Relaxed structures: CrCl3

Sheets with different numbers of (0001) layers were taken from layered CrCl3, stacked as in the bulk. Each sheet stands free in vacuum, and its atoms and in-plane lattice relaxed.

CrCl3 (R-3), spin-polarized, relaxed in vdW-DF-C09 (SIESTA):
{"group": "R-3", "cell": {"a": 5.882, "c": 16.721}, "sites": [["Cl", "18f", 0.0009, 0.3492, 0.9207], ["Cr", "6c", 0, 0, 0.3336]]}

A sheet of CrCl3 (R-3), 2 layers, spin-polarized, relaxed in vdW-DF-C09 (SIESTA):
16
Lattice="5.879 0 0 -2.9395 5.0913 0 0 0 21.3585" pbc="T T F"
Cl 1.03 1.787 6.56
Cl -1.907 3.306 6.56
Cl 0.877 5.09 6.56
Cr 2.939 1.697 7.891
Cr 0 3.394 7.895
Cl 2.047 0.003 9.218
Cl 4.853 1.772 9.218
Cl 1.918 3.317 9.218
Cl 0.892 1.694 12.141
Cl -1.918 3.472 12.141
Cl 1.026 5.017 12.141
Cr 0 0 13.467
Cr 0 3.394 13.463
Cl -0.877 1.699 14.798
Cl 1.907 3.482 14.798
Cl -1.03 5.002 14.798
